Relaxed structures: Ti2PbC

In Ti2PbC, one Ti atom in 16 was replaced by Mg or Hf. All runs used one cell of 32 atoms, in which the atoms and the lattice relaxed.

Ti2PbC (P63/mmc), relaxed in PBEsol (VASP):
{"group": "P6_3/mmc", "cell": {"a": 3.187, "c": 13.838}, "sites": [["C", "2a", 0, 0, 0], ["Pb", "2d", "1/3", "2/3", 0.75], ["Ti", "4f", "1/3", "2/3", 0.0777]]}

Mg substituting for Ti in Ti2PbC (P63/mmc), 1 in 16, relaxed in PBEsol (VASP):
{"group": "P3m1", "cell": {"a": 6.389, "c": 13.894}, "sites": [["C", "1b", "1/3", "2/3", 0.499], ["C", "1b", "1/3", "2/3", 0.9989], ["C", "3d", 0.3336, 0.1668, 0.9993], ["C", "3d", 0.3429, 0.1715, 0.5037], ["Mg", "1a", 0, 0, 0.419], ["Pb", "1a", 0, 0, 0.7499], ["Pb", "1c", "2/3", "1/3", 0.251], ["Pb", "3d", 0.0005, 0.5003, 0.7503], ["Pb", "3d", 0.1679, 0.3358, 0.2475], ["Ti", "1a", 0, 0, 0.0763], ["Ti", "1c", "2/3", "1/3", 0.583], ["Ti", "1c", "2/3", "1/3", 0.9218], ["Ti", "3d", 0.166, 0.332, 0.5776], ["Ti", "3d", 0.1667, 0.3334, 0.922], ["Ti", "3d", 0.5001, 0.0003, 0.076], ["Ti", "3d", 0.5014, 0.0028, 0.424]]}

Hf substituting for Ti in Ti2PbC (P63/mmc), 1 in 16, relaxed in PBEsol (VASP):
{"group": "P3m1", "cell": {"a": 6.395, "c": 13.897}, "sites": [["C", "1b", "1/3", "2/3", 0.501], ["C", "1b", "1/3", "2/3", 0.9993], ["C", "3d", 0.3332, 0.1666, 0.9992], ["C", "3d", 0.3381, 0.169, 0.5027], ["Hf", "1a", 0, 0, 0.4174], ["Pb", "1a", 0, 0, 0.7504], ["Pb", "1c", "2/3", "1/3", 0.2505], ["Pb", "3d", 0.0001, 0.5, 0.7509], ["Pb", "3d", 0.1687, 0.3375, 0.2465], ["Ti", "1a", 0, 0, 0.0768], ["Ti", "1c", "2/3", "1/3", 0.5801], ["Ti", "1c", "2/3", "1/3", 0.9219], ["Ti", "3d", 0.0003, 0.5001, 0.4238], ["Ti", "3d", 0.1666, 0.3331, 0.9221], ["Ti", "3d", 0.168, 0.3359, 0.5794], ["Ti", "3d", 0.5002, 0.0005, 0.0762]]}
